Relaxed structures: CsRbGe2Br6

One point defect at a time was put into CsRbGe2Br6: Ge vacancy (site 2 of 2); Ge interstitial. The perfect cell has 30 atoms. Its lattice was held, and the atoms relaxed.

A neutral Ge vacancy (site 2 of 2) in CsRbGe2Br6 (Pm), 30-atom cell, relaxed in PBEsol (GPAW):
29
Lattice="6.1575 7.6037 -0.0707 2.3533 -7.6037 -7.6007 -3.8042 7.6037 -7.5301" pbc="T T T"
Ge -1.075 0.609 -14.332
Br 5.075 5.96 -13.239
Br -0.811 2.128 -12.357
Rb 2.344 3.798 -12.378
Br 1.953 -1.977 -10.303
Cs 5.047 0.038 -10.157
Cs 4.827 7.34 -9.869
Br 1.546 9.352 -9.795
Cs -1.269 7.072 -9.664
Br 1.819 5.461 -9.323
Br 5.345 3.815 -8.861
Ge 1.72 -3.911 -8.711
Br -1.644 3.556 -8.726
Br 1.85 1.842 -8.458
Ge 2.004 11.332 -8.258
Br 5.01 -3.752 -7.975
Ge 2.221 7.385 -7.217
Br 3.446 -1.459 -7.008
Br 6.417 0.741 -6.866
Ge 2.052 0.385 -6.654
Br -0.124 7.41 -6.387
Br -0.113 -0.31 -6.089
Rb -0.372 3.978 -5.648
Br 2.756 9.575 -5.634
Br 2.952 5.618 -5.533
Rb 5.852 3.643 -5.269
Br 2.791 1.772 -4.922
Br -0.331 1.885 -2.797
Br 5.539 5.563 -2.507

A neutral Ge interstitial in CsRbGe2Br6 (Pm), 30-atom cell, relaxed in PBEsol (GPAW):
31
Lattice="6.1575 7.6037 -0.0707 2.3533 -7.6037 -7.6007 -3.8042 7.6037 -7.5301" pbc="T T T"
Ge 4.698 7.672 -14.608
Br 5.28 5.674 -13.11
Br -0.805 2.055 -13.021
Rb 2.202 3.839 -12.806
Br 1.555 5.777 -10.156
Cs 4.807 7.672 -10.167
Br 1.833 9.747 -10.203
Br 1.827 1.877 -9.99
Br 1.74 -1.85 -9.642
Cs 4.862 0.044 -9.423
Ge 1.782 4 -8.359
Br 4.314 4.298 -8.362
Br -1.445 3.67 -8.344
Ge 2.213 11.31 -8.257
Ge 2.341 -3.687 -7.953
Ge 2.009 0.208 -7.165
Ge 2.294 6.297 -6.968
Ge 2.629 8.863 -7.023
Br 0.199 7.928 -6.675
Br -0.408 0.119 -6.573
Br 6.18 0.104 -6.213
Br 2.551 2.167 -5.637
Br 2.704 -1.661 -5.536
Rb 5.813 4.256 -5.255
Rb -0.366 3.843 -4.943
Br 2.915 9.569 -4.7
Br 2.68 5.665 -4.632
Cs 2.516 0.332 -2.521
Br 5.738 5.92 -2.197
Br -0.597 2.013 -1.954
Br 2.423 3.934 -0.914
